Crystal record: SnTi3N4Cl4 (Cmm2)

This crystal was derived from HfTi3N4Cl4 (Cmm2; itself made from TiNCl by substitution) by replacing Hf by Sn.

We optimised the atoms and lattice with plane-wave PBE+D3(BJ) in VASP, keeping the symmetry. We then ran the hybrid HSE03 (VASP) and LDA (Quantum ESPRESSO) on the result. For comparison we relaxed it with the machine-learned potential PET-OMat-S+D3(BJ).

Computing times, on virtual CPUs of a shared server
Method | k-points | One run
PBE+D3(BJ) (VASP) | 5×5×3 | not given
LDA (Quantum ESPRESSO) | 5×5×3 | 5 min on 6 CPUs
HSE03 (VASP) | 3×3×2 | not given
PET-OMat-S+D3(BJ) | n/a | under 1 s on 1 CPU
One run is the wall time to compute the 12-atom cell from scratch, at fixed geometry with those k-points, plus any analysis of its bands, orbitals and charges, which differs between methods.

The crystal is orthorhombic (Cmm2). Its primitive cell in fractional coordinates:
a, b, c = 5.176, 5.176, 7.871 Å; α, β, γ = 90°, 90°, 100.02°
N 0.7503 0.2497 0.0462
N 0.2366 0.2366 0.9414
N 0.2497 0.7503 0.0462
N 0.7634 0.7634 0.9414
Cl 0.2362 0.2362 0.3446
Cl 0.743 0.257 0.6658
Cl 0.7638 0.7638 0.3446
Cl 0.257 0.743 0.6658
Ti 0 0.5 0.8963
Ti 0 0 0.0856
Ti 0.5 0 0.8963
Sn 0.5 0.5 0.1259

Ti has 2 Cl at 2.46 to 2.57 and 4 N at 1.94 to 2.04 Å; Sn has 2 Cl at 2.46 and 4 N at 2.08 to 2.28 Å.

At 0 K, PET-OMat-S+D3(BJ) finds no imaginary vibration in a supercell of 48 atoms.

Band gap (eV): PBE+D3(BJ) gives 1.25, HSE03 gives 2.09, LDA gives 1.14
Formation energy (eV/atom): PBE+D3(BJ) gives −1.236, PET-OMat-S+D3(BJ) gives −1.339
Volume per atom (Å³): PBE+D3(BJ) gives 17.30, PET-OMat-S+D3(BJ) gives 17.23
Bulk modulus (GPa): PET-OMat-S+D3(BJ) gives 45

In PBE+D3(BJ) the gap is direct; the valence edge is mainly N p; the conduction edge is mainly Ti d and Sn s.